Relaxed structures: HgS

In HgS, every Hg atom was replaced by Zn or Cd. Each began in the structure of HgS, and the atoms and the lattice relaxed within its symmetry.

HgS (P3221), relaxed in rev-vdW-DF2 (Quantum ESPRESSO):
{"group": "P3_221", "cell": {"a": 4.199, "c": 9.543}, "sites": [["Hg", "3a", 0, 0.2802, "1/3"], ["S", "3b", 0, 0.505, "5/6"]]}

HgS (P3221), relaxed in optB86b-vdW (VASP):
{"group": "P3_221", "cell": {"a": 4.178, "c": 9.535}, "sites": [["Hg", "3a", 0, 0.2892, "1/3"], ["S", "3b", 0, 0.4972, "5/6"]]}

ZnS (P6222), relaxed in rev-vdW-DF2 (Quantum ESPRESSO) (doubtful):
{"group": "P6_222", "cell": {"a": 3.775, "c": 8.664}, "sites": [["S", "3c", 0, 0.5, "2/3"], ["Zn", "3d", 0, 0.5, "1/6"]]}

ZnS (P6222), relaxed in optB86b-vdW (VASP):
{"group": "P6_222", "cell": {"a": 3.773, "c": 8.694}, "sites": [["S", "3c", 0, 0.5, "2/3"], ["Zn", "3d", 0, 0.5, "1/6"]]}

ZnS (P6222), relaxed in HSE06+D3(BJ) (VASP):
{"group": "P6_222", "cell": {"a": 3.721, "c": 8.64}, "sites": [["S", "3c", 0, 0.5, "2/3"], ["Zn", "3d", 0, 0.5, "1/6"]]}

CdS (P3221), relaxed in rev-vdW-DF2 (Quantum ESPRESSO) (doubtful):
{"group": "P3_221", "cell": {"a": 3.978, "c": 9.513}, "sites": [["Cd", "3a", 0, 0.3913, "1/3"], ["S", "3b", 0, 0.4424, "5/6"]]}

CdS (P3221), held on the lattice of HgS, relaxed in optB86b-vdW (VASP):
{"group": "P3_221", "cell": {"a": 4.178, "c": 9.535}, "sites": [["Cd", "3a", 0, 0.4939, "1/3"], ["S", "3b", 0, 0.4976, "5/6"]]}

CdS (P3221), held on the lattice of HgS, relaxed in HSE06+D3(BJ) (VASP):
{"group": "P3_221", "cell": {"a": 4.108, "c": 9.421}, "sites": [["Cd", "3a", 0, 0.4996, "1/3"], ["S", "3b", 0, 0.4997, "5/6"]]}
